Relaxed structures: TiNiGe

In TiNiGe, a fraction x of the Ge atoms was replaced by Si. Every composition used one cell of 12 atoms with 4 of these sites, and the atoms and the lattice relaxed.

TiNiGe (Pnma), relaxed in PBE (VASP):
{"group": "Pnma", "cell": {"a": 6.262, "b": 3.754, "c": 7.169}, "sites": [["Ge", "4c", 0.2433, 0.75, 0.6211], ["Ni", "4c", 0.1386, 0.25, 0.4404], ["Ti", "4c", 0.0258, 0.25, 0.8129]]}

TiNiGe (Pnma), relaxed in LDA (CP2K):
{"group": "Pnma", "cell": {"a": 6.125, "b": 3.652, "c": 6.986}, "sites": [["Ge", "4c", 0.2435, 0.75, 0.6208], ["Ni", "4c", 0.137, 0.25, 0.4408], ["Ti", "4c", 0.0258, 0.25, 0.8128]]}

Ti4Ni4SiGe3 (Pm), relaxed in LDA (CP2K):
{"group": "Pm", "cell": {"a": 6.105, "b": 3.634, "c": 6.961, "beta": 90.28}, "sites": [["Ge", "1a", 0.2578, 0, 0.1223], ["Ge", "1a", 0.7587, 0, 0.3796], ["Ge", "1b", 0.7421, 0.5, 0.8779], ["Ni", "1a", 0.1424, 0, 0.4468], ["Ni", "1a", 0.6365, 0, 0.0589], ["Ni", "1b", 0.3583, 0.5, 0.934], ["Ni", "1b", 0.8692, 0.5, 0.5598], ["Si", "1b", 0.2387, 0.5, 0.6197], ["Ti", "1a", 0.0272, 0, 0.813], ["Ti", "1a", 0.5211, 0, 0.6845], ["Ti", "1b", 0.4733, 0.5, 0.3165], ["Ti", "1b", 0.9747, 0.5, 0.187]]}

Ti2Ni2SiGe (Pmn21), relaxed in PBE (VASP):
{"group": "Pmn2_1", "cell": {"a": 3.706, "b": 6.223, "c": 7.096}, "sites": [["Ge", "2a", 0, 0.51, 0.3779], ["Ni", "2a", 0, 0.3802, 0.06], ["Ni", "2a", 0, 0.8983, 0.4402], ["Si", "2a", 0, 0.0125, 0.1214], ["Ti", "2a", 0, 0.2695, 0.6841], ["Ti", "2a", 0, 0.779, 0.8164]]}

Ti2Ni2SiGe (Pmn21), relaxed in LDA (CP2K):
{"group": "Pmn2_1", "cell": {"a": 3.617, "b": 6.089, "c": 6.928}, "sites": [["Ge", "2a", 0, 0.5097, 0.3784], ["Ni", "2a", 0, 0.3801, 0.0595], ["Ni", "2a", 0, 0.896, 0.4405], ["Si", "2a", 0, 0.0121, 0.121], ["Ti", "2a", 0, 0.2705, 0.6846], ["Ti", "2a", 0, 0.7779, 0.816]]}

Ti4Ni4Si3Ge (Pm), relaxed in PBE (VASP):
{"group": "Pm", "cell": {"a": 6.189, "b": 3.685, "c": 7.068, "beta": 90.28}, "sites": [["Ge", "1a", 0.2387, 0, 0.3764], ["Ni", "1a", 0.3633, 0, 0.0533], ["Ni", "1a", 0.8522, 0, 0.4405], ["Ni", "1b", 0.1361, 0.5, 0.5675], ["Ni", "1b", 0.6416, 0.5, 0.9394], ["Si", "1a", 0.7352, 0, 0.1207], ["Si", "1b", 0.2649, 0.5, 0.8793], ["Si", "1b", 0.7639, 0.5, 0.6227], ["Ti", "1a", 0.4782, 0, 0.6844], ["Ti", "1a", 0.9765, 0, 0.8193], ["Ti", "1b", 0.021, 0.5, 0.18], ["Ti", "1b", 0.5285, 0.5, 0.3164]]}

TiNiSi (Pnma), relaxed in PBE (VASP):
{"group": "Pnma", "cell": {"a": 6.161, "b": 3.665, "c": 7.031}, "sites": [["Ni", "4c", 0.141, 0.25, 0.4398], ["Si", "4c", 0.2343, 0.75, 0.622], ["Ti", "4c", 0.023, 0.25, 0.819]]}

TiNiSi (Pnma), relaxed in LDA (CP2K):
{"group": "Pnma", "cell": {"a": 6.039, "b": 3.585, "c": 6.875}, "sites": [["Ni", "4c", 0.1398, 0.25, 0.4401], ["Si", "4c", 0.2346, 0.75, 0.6216], ["Ti", "4c", 0.0229, 0.25, 0.8184]]}
